Relaxed structures: Ti3W3Al2C4

The amount of Zr in Ti3W3Al2C4 was varied, by putting it in place of one Ti atom (6-fold site) in cells of 36 and 24 atoms. In each cell the atoms and the lattice relaxed.

Zr substituting for Ti (6-fold site) in Ti3W3Al2C4 (P-3m1), 11.1% Zr, relaxed in PBE (VASP):
{"group": "P-31m", "cell": {"a": 5.345, "c": 18.647}, "sites": [["Al", "2e", 0, 0, 0.2522], ["Al", "4h", "1/3", "2/3", 0.252], ["C", "6k", 0, 0.3333, 0.569], ["C", "6k", 0, 0.3409, 0.9274], ["Ti", "2c", "1/3", "2/3", 0], ["Ti", "6k", 0, 0.3332, 0.1308], ["W", "1b", 0, 0, 0.5], ["W", "2d", "1/3", "2/3", 0.5], ["W", "6k", 0, 0.3334, 0.3694], ["Zr", "1a", 0, 0, 0]]}

Zr substituting for Ti (6-fold site) in Ti3W3Al2C4 (P-3m1), 16.7% Zr, relaxed in PBE (VASP):
{"group": "P-3m1", "cell": {"a": 3.094, "c": 37.337}, "sites": [["Al", "2c", 0, 0, 0.129], ["Al", "2c", 0, 0, 0.376], ["C", "2d", "1/3", "2/3", 0.287], ["C", "2d", "1/3", "2/3", 0.4656], ["C", "2d", "1/3", "2/3", 0.7819], ["C", "2d", "1/3", "2/3", 0.9603], ["Ti", "1b", 0, 0, 0.5], ["Ti", "2d", "1/3", "2/3", 0.0683], ["Ti", "2d", "1/3", "2/3", 0.5633], ["W", "2c", 0, 0, 0.2525], ["W", "2d", "1/3", "2/3", 0.1875], ["W", "2d", "1/3", "2/3", 0.6824], ["Zr", "1a", 0, 0, 0]]}
